Relaxed structures: InGaAl2P4

In InGaAl2P4, one Ga atom in 4 was replaced by Zn or Sn. All runs used one cell of 32 atoms, in which the atoms and the lattice relaxed.

InGaAl2P4 (P2221), relaxed in r2SCAN (our DFT code):
{"group": "P222_1", "cell": {"a": 5.594, "b": 11.108, "c": 5.58}, "sites": [["Al", "2c", 0, 0.3789, 0.25], ["Al", "2d", 0.5, 0.3792, 0.75], ["Ga", "2d", 0.5, 0.1291, 0.25], ["In", "2c", 0, 0.1293, 0.75], ["P", "2a", 0.2743, 0, 0], ["P", "2b", 0.2468, 0.5, 0], ["P", "4e", 0.261, 0.2597, 0.4866]]}

InGaAl2P4 (P2221), relaxed in PBEsol (our DFT code):
{"group": "P222_1", "cell": {"a": 5.58, "b": 11.071, "c": 5.568}, "sites": [["Al", "2c", 0, 0.3788, 0.25], ["Al", "2d", 0.5, 0.3792, 0.75], ["Ga", "2d", 0.5, 0.1288, 0.25], ["In", "2c", 0, 0.1294, 0.75], ["P", "2a", 0.2737, 0, 0], ["P", "2b", 0.2468, 0.5, 0], ["P", "4e", 0.2611, 0.2593, 0.4866]]}

InGaAl2P4 (P2221), relaxed in GAM (VASP):
{"group": "P222_1", "cell": {"a": 5.605, "b": 11.158, "c": 5.595}, "sites": [["Al", "2c", 0, 0.38, 0.25], ["Al", "2d", 0.5, 0.3803, 0.75], ["Ga", "2d", 0.5, 0.1299, 0.25], ["In", "2c", 0, 0.1305, 0.75], ["P", "2a", 0.2715, 0, 0], ["P", "2b", 0.2472, 0.5, 0], ["P", "4e", 0.2599, 0.2618, 0.4879]]}

Zn substituting for Ga in InGaAl2P4 (P2221), 1 in 4, spin-polarized, relaxed in r2SCAN (our DFT code):
32
Lattice="-5.5623 0 -5.5551 5.5688 0 -5.5616 0 -11.1924 0" pbc="T T T"
Al 0.012 -6.955 -9.715
In 0.014 -1.441 -9.738
P 1.468 -8.27 -8.413
P -1.515 -11.189 -8.334
P -1.373 -5.59 -8.344
P 1.456 -2.907 -8.261
Ga -2.791 -1.447 -6.95
In 0.004 -9.719 -6.948
Al -2.769 -6.949 -6.948
Al 2.777 -6.949 -6.948
Al 0.004 -4.248 -6.948
Ga 2.799 -1.447 -6.946
P 1.523 -11.189 -5.562
P -4.189 -5.598 -5.557
P 1.381 -5.59 -5.552
P -1.448 -2.907 -5.635
P 4.115 -2.914 -5.628
P -4.016 -0.016 -5.551
P -1.46 -8.27 -5.483
P 4.122 -8.292 -5.488
Zn -2.78 -9.731 -4.167
Ga 2.785 -9.748 -4.17
Al -0.004 -6.955 -4.181
Al -2.78 -4.247 -4.167
Al 2.785 -4.247 -4.17
In -0.005 -1.441 -4.158
P 1.448 -8.292 -2.853
P -1.371 -5.598 -2.777
P -1.544 -0.016 -2.784
P 1.455 -2.914 -2.713
In 0.001 -9.766 -1.39
Al 0.001 -4.241 -1.39

Zn substituting for Ga in InGaAl2P4 (P2221), 1 in 4, spin-polarized, relaxed in PBEsol (our DFT code):
32
Lattice="-5.5478 0 -5.5396 5.5542 0 -5.5461 0 -11.1538 0" pbc="T T T"
Al 0.012 -6.935 -9.687
In 0.013 -1.435 -9.712
P 1.47 -8.254 -8.396
P -1.507 -11.15 -8.309
P -1.369 -5.572 -8.32
P 1.453 -2.891 -8.238
In 0.004 -9.681 -6.929
Al -2.761 -6.928 -6.927
Al 2.769 -6.928 -6.93
Al 0.004 -4.232 -6.929
Ga -2.784 -1.435 -6.927
Ga 2.793 -1.435 -6.93
P -1.445 -2.891 -5.619
P 4.103 -2.898 -5.613
P 1.515 -11.15 -5.548
P -1.462 -8.254 -5.461
P 4.111 -8.269 -5.474
P -4.179 -5.579 -5.542
P 1.377 -5.572 -5.537
P -4.005 -0.009 -5.527
Zn -2.773 -9.701 -4.156
Ga 2.778 -9.718 -4.159
Al -0.004 -6.935 -4.17
Al -2.773 -4.231 -4.156
Al 2.778 -4.231 -4.159
In -0.005 -1.435 -4.146
P 1.445 -8.269 -2.843
P -1.367 -5.579 -2.769
P -1.541 -0.009 -2.784
P 1.453 -2.898 -2.704
In 0.001 -9.737 -1.386
Al 0.001 -4.224 -1.386

Zn substituting for Ga in InGaAl2P4 (P2221), 1 in 4, spin-polarized, relaxed in GAM (VASP):
32
Lattice="-5.5781 0 -5.575 5.5826 0 -5.5795 0 -11.2466 0" pbc="T T T"
In 0.011 -1.465 -9.772
Al 0.007 -6.973 -9.748
P 1.457 -8.278 -8.428
P -1.381 -5.614 -8.373
P -1.507 0.001 -8.363
P 1.453 -2.946 -8.297
In 0.003 -9.759 -6.972
Al -2.776 -6.969 -6.974
Al 2.782 -6.969 -6.969
Al 0.003 -4.28 -6.972
Ga -2.8 -1.464 -6.972
Ga 2.806 -1.464 -6.972
P -4.2 -5.625 -5.577
P 1.386 -5.614 -5.571
P 4.131 -2.953 -5.64
P -1.447 -2.946 -5.646
P -4.05 -0.021 -5.575
P 1.512 0.001 -5.58
P -1.451 -8.278 -5.515
P 4.136 -8.307 -5.512
Zn -2.788 -9.766 -4.182
Ga 2.792 -9.787 -4.184
Al -0.001 -6.973 -4.195
Al -2.788 -4.281 -4.182
Al 2.792 -4.278 -4.184
In -0.005 -1.465 -4.172
P 1.448 -8.307 -2.856
P -1.377 -5.625 -2.787
P -1.527 -0.021 -2.789
P 1.453 -2.953 -2.728
In 0.001 -9.796 -1.394
Al 0.001 -4.276 -1.394

Sn substituting for Ga in InGaAl2P4 (P2221), 1 in 4, relaxed in r2SCAN (our DFT code):
32
Lattice="-5.6439 0 -5.6412 5.6039 0 -5.6012 0 -11.1419 0" pbc="T T T"
Al -0.055 -6.882 -9.847
In -0.073 -1.486 -9.825
P -1.577 -11.134 -8.442
P 1.373 -8.146 -8.431
P -1.417 -5.552 -8.437
P 1.44 -2.887 -8.348
Al -2.848 -6.876 -7.061
Ga -2.834 -1.485 -7.084
In -0.025 -9.728 -7.027
Al 2.798 -6.876 -6.992
Al -0.025 -4.224 -7.027
Ga 2.784 -1.485 -6.969
P -1.489 -2.887 -5.705
P 4.126 -2.933 -5.665
P -4.211 -0.098 -5.749
P 1.527 -11.134 -5.611
P -1.423 -8.146 -5.622
P -4.255 -5.556 -5.635
P 1.367 -5.552 -5.616
P 4.131 -8.225 -5.524
Sn -2.827 -9.747 -4.226
Ga 2.797 -9.696 -4.206
Al 0.005 -6.882 -4.206
Al 2.797 -4.26 -4.206
Al -2.827 -4.223 -4.226
In 0.023 -1.486 -4.228
P 1.463 -8.225 -2.888
P -1.399 -5.556 -2.817
P 1.467 -2.933 -2.747
P -1.443 -0.098 -2.703
In -0.005 -9.641 -1.405
Al -0.005 -4.23 -1.405

Sn substituting for Ga in InGaAl2P4 (P2221), 1 in 4, relaxed in PBEsol (our DFT code):
32
Lattice="-5.6357 0 -5.6331 5.59 0 -5.5874 0 -11.086 0" pbc="T T T"
Al -0.061 -6.85 -9.83
In -0.077 -1.482 -9.804
P -1.575 -11.079 -8.427
P 1.365 -8.107 -8.412
P -1.418 -5.524 -8.421
P 1.433 -2.869 -8.331
Al -2.849 -6.842 -7.05
Ga -2.829 -1.474 -7.07
In -0.029 -9.682 -7.013
Al 2.792 -6.842 -6.976
Al -0.029 -4.203 -7.013
Ga 2.772 -1.474 -6.956
P -1.49 -2.869 -5.694
P 4.114 -2.913 -5.653
P -4.208 -0.095 -5.737
P 1.518 -11.079 -5.599
P -1.422 -8.107 -5.614
P -4.249 -5.527 -5.626
P 1.361 -5.524 -5.605
P 4.117 -8.188 -5.509
Sn -2.824 -9.696 -4.219
Ga 2.789 -9.653 -4.196
Al 0.004 -6.85 -4.195
Al -2.824 -4.203 -4.219
Al 2.789 -4.241 -4.196
In 0.02 -1.482 -4.222
P 1.461 -8.188 -2.883
P -1.398 -5.527 -2.812
P 1.464 -2.913 -2.739
P -1.439 -0.095 -2.701
In -0.006 -9.588 -1.403
Al -0.006 -4.208 -1.403

Sn substituting for Ga in InGaAl2P4 (P2221), 1 in 4, relaxed in GAM (VASP):
32
Lattice="-5.6313 0 -5.6401 5.6257 0 -5.6344 0 -11.2514 0" pbc="T T T"
Al -0.033 -6.933 -9.871
In -0.033 -1.503 -9.85
P -1.404 -5.599 -8.466
P -1.539 -0.005 -8.455
P 1.382 -8.195 -8.438
P 1.459 -2.952 -8.385
Al -2.823 -6.929 -7.081
Ga -2.824 -1.517 -7.087
In -0.003 -9.807 -7.047
Al 2.816 -6.929 -7.012
Al -0.003 -4.278 -7.047
Ga 2.817 -1.517 -7.006
P -1.389 -8.195 -5.656
P -1.466 -2.952 -5.708
P 4.162 -2.983 -5.682
P -4.179 -0.098 -5.724
P 4.163 -8.295 -5.564
P -4.239 -5.621 -5.641
P 1.397 -5.599 -5.627
P 1.532 -0.005 -5.638
Sn -2.816 -9.784 -4.229
Ga 2.812 -9.787 -4.226
Al 0.026 -6.933 -4.222
Al -2.816 -4.281 -4.229
Al 2.812 -4.286 -4.226
In 0.026 -1.503 -4.243
P 1.461 -8.295 -2.889
P -1.393 -5.621 -2.817
P 1.462 -2.983 -2.771
P -1.454 -0.098 -2.734
In -0.001 -9.759 -1.409
Al -0.001 -4.284 -1.409
